K2BaCd2S4 (C2/m)

This crystal was built from Cs2BaZn2Se4 (C2/m) by replacing Se by S, then replacing Zn by Cd, then replacing Cs by K.

VASP relaxed the cell in HSE06, with PBE PAW potentials (S, K_sv, Cd, Ba_sv_GW), a 520 eV cutoff, Gaussian smearing of 0.02 eV, 25% exact exchange screened at 0.2 1/Å, and energies, forces and stresses corrected to twice the k-points along each axis by r2SCAN's change. A copy was also relaxed with r2SCAN (VASP) and the machine-learned potential PET-MAD-S 1.6.

Computing times, on virtual CPUs of a shared Intel Xeon server
Method | k-points | One run
HSE06 (VASP) | 4×2×4 | not given
r2SCAN (VASP) | 6×3×6 | not given
v2-sregTM (VASP) | 6×3×6 | not given
r2SCAN (Quantum ESPRESSO) | 6×3×6 | 3.3 min on 6 CPUs
PET-MAD-S 1.6 | n/a | under 1 s on 1 CPU
One run is the wall time to compute the 9-atom cell from scratch, at fixed geometry with those k-points, plus any analysis of its bands, orbitals and charges, which differs between methods. Semilocal runs correct the energies, forces and stresses of HSE06 (VASP) for a coarse k-mesh, and a single run's time leaves them out.

The formation energy's elemental references include the S8 molecule. The HSE06 k-mesh is coarse, which can put its gap about 0.05 eV off.

The crystal is monoclinic (C2/m). Its primitive cell in POSCAR format:
K2BaCd2S4
1.0
0 4.2885 0
-3.7475 0 7.7697
8.5032 -2.1443 -0.4855
Cd S K Ba
2 4 2 1
Direct
0.3307 0.0335 0.6615
0.6693 0.9665 0.3385
0.2203 0.1662 0.4406
0.7797 0.8338 0.5594
0.4918 0.2555 0.9835
0.5082 0.7445 0.0165
0.1159 0.5649 0.2318
0.8841 0.4351 0.7682
0 0 0

At 0 K, PET-MAD-S 1.6 finds no imaginary vibration in a supercell of 18 atoms.

Property | HSE06 | r2SCAN | PET-MAD-S 1.6
Band gap (eV) | 2.77 | 2.16 | n/a
Formation energy (eV/atom) | −1.246 | −1.349 | −1.394
Volume per atom (Å³) | 30.61 | 30.25 | 30.33
Bulk modulus (GPa) | n/a | n/a | 23
Harmonic-mean electron mass (m_e) | 0.316 | 0.325 | n/a

In HSE06 the gap is indirect; the conduction edge is mainly S s and Cd s. The hybrid DD-r2SCANH in the program VASP has no result, as it needs a permittivity, and no sound one was reached.